Relaxed structures: Ag2Zn2TeO6

In Ag2Zn2TeO6, a fraction x of the Zn atoms was replaced by Co. Every composition used one cell of 11 atoms with 2 of these sites, and the atoms and the lattice relaxed.

Ag2ZnCoTeO6 (C2), spin-polarized, relaxed in PBEsol (VASP):
{"group": "C2", "cell": {"a": 5.323, "b": 9.187, "c": 6.321, "beta": 100.68}, "sites": [["Ag", "2a", 0, 0.1656, 0], ["Ag", "2a", 0, 0.8382, 0], ["Co", "2b", 0, 0.3395, 0.5], ["O", "4c", 0.1162, 0.1618, 0.3323], ["O", "4c", 0.1221, 0.8401, 0.3308], ["O", "4c", 0.1525, 0.4956, 0.3385], ["Te", "2b", 0, 0.9995, 0.5], ["Zn", "2b", 0, 0.6621, 0.5]]}

Ag2Co2TeO6 (C2/m), spin-polarized, relaxed in PBEsol (VASP):
{"group": "C2/m", "cell": {"a": 5.371, "b": 8.9, "c": 6.343, "beta": 102.35}, "sites": [["Ag", "4g", 0, 0.1675, 0], ["Co", "4h", 0, 0.3482, 0.5], ["O", "4i", 0.1501, 0.5, 0.3297], ["O", "8j", 0.1191, 0.1641, 0.3333], ["Te", "2c", 0, 0, 0.5]]}
